Relaxed structures: In3GaTe2Se2

A uniaxial stress strained In3GaTe2Se2 along [100]. Positive strain is tensile. Indices refer to the conventional cell of the ordered crystal (Cm). The atoms and the rest of the lattice relaxed, so that the only stress is the imposed one.

In3GaTe2Se2 (Cm), -0.5% uniaxial strain along [100], relaxed in PBE+D3(BJ) (GPAW):
{"group": "Cm", "cell": {"a": 17.176, "b": 4.101, "c": 7.118, "beta": 99.25}, "sites": [["Ga", "2a", 0.1678, 0, 0.0536], ["In", "2a", 0.001, 0.5, 0.5051], ["In", "2a", 0.0117, 0, 0.9921], ["In", "2a", 0.1629, 0.5, 0.5663], ["Se", "2a", 0.2325, 0.5, 0.9294], ["Se", "2a", 0.4319, 0, 0.8111], ["Te", "2a", 0.2465, 0, 0.4123], ["Te", "2a", 0.4188, 0.5, 0.2878]]}

In3GaTe2Se2 (Cm), -1% uniaxial strain along [100], relaxed in PBE+D3(BJ) (GPAW):
{"group": "Cm", "cell": {"a": 17.09, "b": 4.105, "c": 7.124, "beta": 99.13}, "sites": [["Ga", "2a", 0.1682, 0, 0.0528], ["In", "2a", 0.0006, 0.5, 0.5059], ["In", "2a", 0.0114, 0, 0.9915], ["In", "2a", 0.1632, 0.5, 0.5668], ["Se", "2a", 0.2333, 0.5, 0.9289], ["Se", "2a", 0.4311, 0, 0.8117], ["Te", "2a", 0.2466, 0, 0.4116], ["Te", "2a", 0.4187, 0.5, 0.2885]]}

In3GaTe2Se2 (Cm), -1.5% uniaxial strain along [100], relaxed in PBE+D3(BJ) (GPAW):
{"group": "Cm", "cell": {"a": 17.004, "b": 4.108, "c": 7.131, "beta": 99.02}, "sites": [["Ga", "2a", 0.1686, 0, 0.052], ["In", "2a", 0.0003, 0.5, 0.5067], ["In", "2a", 0.0112, 0, 0.9911], ["In", "2a", 0.1635, 0.5, 0.5671], ["Se", "2a", 0.2341, 0.5, 0.9284], ["Se", "2a", 0.4303, 0, 0.8125], ["Te", "2a", 0.2468, 0, 0.4108], ["Te", "2a", 0.4185, 0.5, 0.2891]]}

In3GaTe2Se2 (Cm), -1.5% uniaxial strain along [100], other dimensions held, relaxed in PBE+D3(BJ) (GPAW):
{"group": "Cm", "cell": {"a": 17.004, "b": 4.099, "c": 7.11, "beta": 99.22}, "sites": [["Ga", "2a", 0.1687, 0, 0.0525], ["In", "2a", 0.0002, 0.5, 0.5063], ["In", "2a", 0.0113, 0, 0.9912], ["In", "2a", 0.1633, 0.5, 0.5668], ["Se", "2a", 0.2342, 0.5, 0.929], ["Se", "2a", 0.4301, 0, 0.8118], ["Te", "2a", 0.2472, 0, 0.4121], ["Te", "2a", 0.4181, 0.5, 0.2879]]}
